Hexagonal EuNb6Cd2Sn4 from first principles

The starting structure is that of TbNb6Sn6 (P6/mmm), with Tb replaced by Eu, and the Sn on one of its sites replaced by Cd.

VASP relaxed the atoms and the lattice in PBE+U, with PBE PAW potentials (Nb_pv, Cd, Sn_d, Eu), a 520 eV cutoff, Gaussian smearing of 0.1 eV, U = 6 eV on Eu f and 5×5×3 k-points along the computed cell's own vectors. The spins are collinear and spin–orbit coupling is left out, so no moment has an orbital part. An atom's moment is the part within a sphere round it, so the atoms' moments needn't add up to the cell's. In a test, a search of spin orders like the one below ended with antiparallel spins for three in four known antiferromagnets, and with parallel ones for seven in eight ferromagnets.

Computing times, on virtual CPUs of a shared Intel Xeon server
Method | k-points | Work | Runs | Total CPU time
PBE+U (VASP) | 5×5×3 | 1 cell of 13 atoms, relaxed | 6 | 37 h
A total includes any relaxation, mostly from another method's geometry, and further runs for band edges, spin states, other properties or references, whose cells and meshes can differ.

The PBE+U formation energy is against the pure elements, each relaxed by the same method, and has no fitted corrections. In a test on known compounds, such values lay typically 0.05 eV per atom from measured enthalpies, and over 0.18 in one case of ten. It doesn't show whether the crystal is stable against other compounds.

The crystal is hexagonal, P6/mmm (No. 191), with a = 5.834 Å, c = 9.770 Å. These and the sites are of the conventional cell, and the computed one has 13 atoms.

Element | Site | Position | Spin moment in PBE+U (μB)
Nb | 6i | 0, 1/2, 0.2493 | 0.02
Cd | 2e | 0, 0, 0.3239 | 0.00
Sn | 2d | 1/3, 2/3, 1/2 | 0.00
Sn | 2c | 1/3, 2/3, 0 | 0.00
Eu | 1a | 0, 0, 0 | 6.71

Property | Method and value
Net spin moment of the 13-atom cell | PBE+U gives 7.37 μB
Formation energy | PBE+U gives −0.055 eV/atom
Volume | PBE+U gives 22.15 Å³ per atom

In PBE+U the state given has parallel spins, and no gap or one of under 0.1 eV. Its spins started with sizes of 7 μB on Eu. The crystal was first relaxed from a start with parallel spins, and two other patterns of signs were then tried at that geometry. The first state is the one given. The nearest other had antiparallel spins that cancel, and lay 2 meV per atom of Eu above it. So small a difference leaves the true order open. The relaxation kept the symmetry of the atoms and their starting spins. Any distortions of under 0.02 Å were then averaged out.